Relaxed structures: Ga2PAs

In Ga2PAs, every Ga atom was replaced by Al or In. Each began in the structure of Ga2PAs, and the atoms and the lattice relaxed within its symmetry.

Ga2PAs (Cm), relaxed in PBEsol (VASP):
{"group": "Cm", "cell": {"a": 13.0, "b": 3.924, "c": 6.792, "beta": 100.06}, "sites": [["As", "2a", 0.1864, 0, 0.0592], ["As", "2a", 0.438, 0.5, 0.3149], ["Ga", "2a", 0.0042, 0.5, 0.5084], ["Ga", "2a", 0.2472, 0.5, 0.2574], ["Ga", "2a", 0.2527, 0, 0.743], ["Ga", "2a", 0.4958, 0.5, 0.9913], ["P", "2a", 0.1887, 0.5, 0.5663], ["P", "2a", 0.437, 0, 0.8096]]}

In2PAs (Cm), relaxed in PBEsol (VASP):
{"group": "Cm", "cell": {"a": 14.026, "b": 4.233, "c": 7.327, "beta": 100.07}, "sites": [["As", "2a", 0.1864, 0, 0.0591], ["As", "2a", 0.4379, 0.5, 0.3145], ["In", "2a", 0.0038, 0.5, 0.5074], ["In", "2a", 0.2474, 0.5, 0.2565], ["In", "2a", 0.2524, 0, 0.7439], ["In", "2a", 0.4961, 0.5, 0.9923], ["P", "2a", 0.1888, 0.5, 0.5663], ["P", "2a", 0.4371, 0, 0.8101]]}

Al2PAs (Cm), held on the lattice of Ga2PAs, relaxed in PBEsol (VASP):
{"group": "Cm", "cell": {"a": 13.0, "b": 3.924, "c": 6.792, "beta": 100.06}, "sites": [["Al", "2a", 0.004, 0.5, 0.5082], ["Al", "2a", 0.2475, 0.5, 0.2568], ["Al", "2a", 0.2524, 0, 0.7432], ["Al", "2a", 0.496, 0.5, 0.9917], ["As", "2a", 0.1864, 0, 0.0589], ["As", "2a", 0.4381, 0.5, 0.3148], ["P", "2a", 0.1888, 0.5, 0.5663], ["P", "2a", 0.4369, 0, 0.8101]]}
